Relaxed structures: La2Pd6BSn

One point defect at a time was put into La2Pd6BSn: Sn interstitial; Kr interstitial. The perfect cell has 30 atoms. Its lattice was held, and the atoms relaxed.

A neutral Sn interstitial in La2Pd6BSn (C2/m), 30-atom cell, relaxed in r2SCAN:
31
Lattice="-2.9044 -1.6771 -6.6613 5.8096 3.3538 -6.6615 8.7141 -5.0311 -0.0004" pbc="T T T"
La 8.724 -1.764 -12.181
Pd 1.396 0.659 -11.231
Pd 5.886 -1.652 -11.14
Pd 4.227 0.665 -11.083
Pd 11.502 -2.105 -10.75
B -0.024 -0.06 -9.91
B 5.781 -0.047 -9.818
Pd 1.403 -1.124 -8.847
Pd 4.223 -0.938 -8.803
Pd 7.526 -0.613 -8.836
Pd 8.926 -3.394 -8.74
Pd 5.783 1.662 -8.665
Pd 10.321 -0.9 -8.576
La 5.993 -3.333 -8.276
La 2.934 1.533 -7.713
Sn 2.981 -1.808 -6.591
Sn 8.639 -1.727 -6.631
Sn 5.785 -6.6 -6.538
Pd 5.149 -3.146 -5.477
La 5.754 -0.115 -5.387
La 8.467 -4.91 -5.183
Pd 1.206 -2.431 -4.568
Pd 2.657 0.055 -4.639
Pd 10.206 -2.429 -4.479
Pd 7.47 -2.332 -4.279
Sn 3.603 -2.203 -3.526
B 5.928 -3.493 -3.424
Pd 7.328 -4.269 -2.073
Pd 5.847 -1.802 -2.068
Pd 1.475 0.715 -2.037
La 2.804 -1.592 -0.517

A neutral Sn interstitial in La2Pd6BSn (C2/m), 30-atom cell, relaxed in PBEsol:
31
Lattice="-2.8786 -1.6624 -6.5983 5.7585 3.3241 -6.5987 8.6372 -4.9867 -0.0007" pbc="T T T"
La 8.63 -1.742 -12.041
Pd 1.381 0.618 -11.178
Pd 5.832 -1.638 -11.034
Pd 4.169 0.646 -10.975
Pd 11.347 -2.122 -10.586
B -0.012 -0.054 -9.822
B 5.728 -0.033 -9.734
Pd 1.421 -1.115 -8.792
Pd 8.875 -3.302 -8.741
Pd 4.222 -0.928 -8.682
Pd 7.452 -0.626 -8.749
Pd 5.729 1.649 -8.565
Pd 10.233 -0.853 -8.46
La 5.968 -3.317 -8.216
La 2.912 1.525 -7.614
Sn 8.564 -1.734 -6.57
Sn 5.744 -6.476 -6.468
Sn 2.94 -1.799 -6.526
Pd 5.107 -3.17 -5.454
La 5.7 -0.131 -5.386
La 8.356 -4.871 -5.071
Pd 2.617 0.051 -4.607
Pd 1.196 -2.393 -4.519
Pd 10.101 -2.412 -4.436
Pd 7.386 -2.296 -4.245
Sn 3.598 -2.159 -3.482
B 5.86 -3.463 -3.406
Pd 7.267 -4.237 -2.064
Pd 5.84 -1.783 -2.028
Pd 1.473 0.684 -2.037
La 2.77 -1.58 -0.501

A neutral Kr interstitial in La2Pd6BSn (C2/m), 30-atom cell, relaxed in r2SCAN:
31
Lattice="-2.9044 -1.6771 -6.6613 5.8096 3.3538 -6.6615 8.7141 -5.0311 -0.0004" pbc="T T T"
La 8.576 -1.798 -11.955
Pd 1.358 0.77 -11.4
Pd 5.675 -2.09 -10.554
Pd 3.99 0.829 -10.554
B 5.884 -0.023 -9.876
Pd 8.856 -3.337 -8.969
Pd 1.786 -0.696 -9.026
Pd 7.503 -0.853 -8.831
Pd 5.976 1.793 -8.831
Pd 10.331 -0.888 -8.658
Pd 4.637 -0.744 -8.379
La 5.937 -3.37 -7.782
La 3.012 1.694 -7.782
Sn 2.798 -1.806 -6.785
Sn 8.798 -1.921 -6.701
Kr 8.372 1.413 -6.234
La 5.767 -0.092 -5.429
La -0.117 -0.161 -5.291
Pd 4.418 -2.68 -4.821
Pd 2.851 0.034 -4.822
Pd 7.214 -2.663 -4.739
Pd 5.681 -5.147 -4.47
Pd 10.06 -2.668 -4.47
Pd 1.621 -2.486 -4.406
B 5.798 -3.36 -3.356
B 2.951 1.569 -3.356
Pd 6.158 -1.561 -2.364
Pd 7.405 -4.179 -2.306
La 3.241 -1.55 -2.334
Pd 10.264 -4.125 -1.997
Sn 8.603 -4.937 -0.039

A neutral Kr interstitial in La2Pd6BSn (C2/m), 30-atom cell, relaxed in PBEsol:
31
Lattice="-2.8786 -1.6624 -6.5983 5.7585 3.3241 -6.5987 8.6372 -4.9867 -0.0007" pbc="T T T"
La 8.492 -1.769 -11.824
Pd 9.97 -4.212 -11.306
Pd 5.611 -2.082 -10.462
Pd 3.939 0.813 -10.462
B 5.813 -0.035 -9.807
Pd 1.785 -0.678 -8.951
Pd 8.78 -3.295 -8.889
Pd 7.423 -0.839 -8.741
Pd 5.922 1.761 -8.741
Pd 10.237 -0.869 -8.578
Pd 4.593 -0.739 -8.287
La 5.898 -3.344 -7.695
La 2.99 1.692 -7.695
Sn 2.743 -1.808 -6.733
Sn 5.676 -6.566 -6.632
Sn 8.726 -1.875 -6.633
Kr 8.295 1.398 -6.168
La 5.727 -0.084 -5.387
La -0.107 -0.173 -5.224
Pd 4.374 -2.63 -4.774
Pd 2.846 0.016 -4.774
Pd 7.154 -2.658 -4.708
Pd 5.621 -5.105 -4.424
Pd 9.964 -2.652 -4.424
Pd 1.603 -2.466 -4.371
B 5.747 -3.326 -3.331
B 2.93 1.554 -3.331
Pd 6.121 -1.539 -2.353
Pd 7.352 -4.147 -2.29
La 3.211 -1.537 -2.294
Pd 1.545 0.889 -1.978
